Computed properties of Ge4Sb2Te7 (R-3m)

The starting structure is a calculated one, made by putting other elements into a structure from the Materials Project or the Crystallography Open Database and relaxing it with the learned potential PET-OMat.

How was it computed?
VASP relaxed the cell in r2SCAN+rVV10, with PBE PAW potentials (Ge_d, Sb, Te), a 500 eV cutoff, Gaussian smearing of 0.02 eV. That geometry also served for the hybrid HSE06 (VASP). A copy was also relaxed with rev-vdW-DF2 (VASP).

Computing times, on virtual CPUs of a shared AMD EPYC server
Method | k-points | One run
r2SCAN+rVV10 (VASP) | 6×6×6 | 6.9 min on 16 CPUs
rev-vdW-DF2 (VASP) | 6×6×6 | 3.9 min on 12 CPUs
HSE06 (VASP) | 4×4×4 | 51 min on 16 CPUs
One run is the wall time to compute the 13-atom cell from scratch, at fixed geometry with those k-points, plus any analysis of its bands, orbitals and charges, which differs between methods.

Spin-orbit coupling is left out of the properties listed below, though the crystal holds Sb and Te.

Where are the atoms?
data_Ge4Sb2Te7
_symmetry_space_group_name_H-M 'R-3m'
_symmetry_Int_Tables_number 166
_cell_length_a 4.234
_cell_length_b 4.234
_cell_length_c 72.684
_cell_angle_alpha 90
_cell_angle_beta 90
_cell_angle_gamma 120
loop_
_atom_site_label
_atom_site_fract_x
_atom_site_fract_y
_atom_site_fract_z
Ge1 0 0 0.0708
Ge2 0 0 0.3097
Sb1 0 0 0.4549
Te1 0 0 0
Te2 0 0 0.1451
Te3 0 0 0.2398
Te4 0 0 0.3801

Ge has 6 Te at 2.95 to 3.00 Å; Sb has 6 Te at 2.98 to 3.19 Å.

What does the calculation predict?
Property | r2SCAN+rVV10 | HSE06 | rev-vdW-DF2
Band gap (eV) | 0.34 | 0.64 | 0.28
Formation energy (eV/atom) | −0.067 | n/a | −0.108
Volume per atom (Å³) | 28.93 | n/a | 29.15
Harmonic-mean electron mass (m_e) | 0.088 | n/a | n/a
Harmonic-mean hole mass (m_e) | 0.05 | n/a | n/a

In r2SCAN+rVV10 the gap is direct; the valence edge is mainly Te p.